Relaxed structures: BN

A uniaxial stress strained BN along [11-20]. Positive strain is tensile. The atoms and the rest of the lattice relaxed, so that the only stress is the imposed one.

BN (P63mc), +1% uniaxial strain along [11-20], relaxed in PBEsol (VASP):
{"group": "Cmc2_1", "cell": {"a": 2.568, "b": 4.397, "c": 4.203}, "sites": [["B", "4a", 0, 0.3334, 0.9998], ["N", "4a", 0, 0.3328, 0.6252]]}

BN (P63mc), +2% uniaxial strain along [11-20], relaxed in PBEsol (VASP):
{"group": "Cmc2_1", "cell": {"a": 2.593, "b": 4.391, "c": 4.201}, "sites": [["B", "4a", 0, 0.3335, 0.9998], ["N", "4a", 0, 0.3323, 0.6252]]}

BN (P63mc), +3% uniaxial strain along [11-20], relaxed in PBEsol (VASP):
{"group": "Cmc2_1", "cell": {"a": 2.619, "b": 4.385, "c": 4.199}, "sites": [["B", "4a", 0, 0.3336, 0.9999], ["N", "4a", 0, 0.3318, 0.6251]]}

BN (P63mc), +3% uniaxial strain along [11-20], other dimensions held, relaxed in PBEsol (VASP):
{"group": "Cmc2_1", "cell": {"a": 2.619, "b": 4.404, "c": 4.205}, "sites": [["B", "4a", 0, 0.3336, 0.9999], ["N", "4a", 0, 0.332, 0.6251]]}
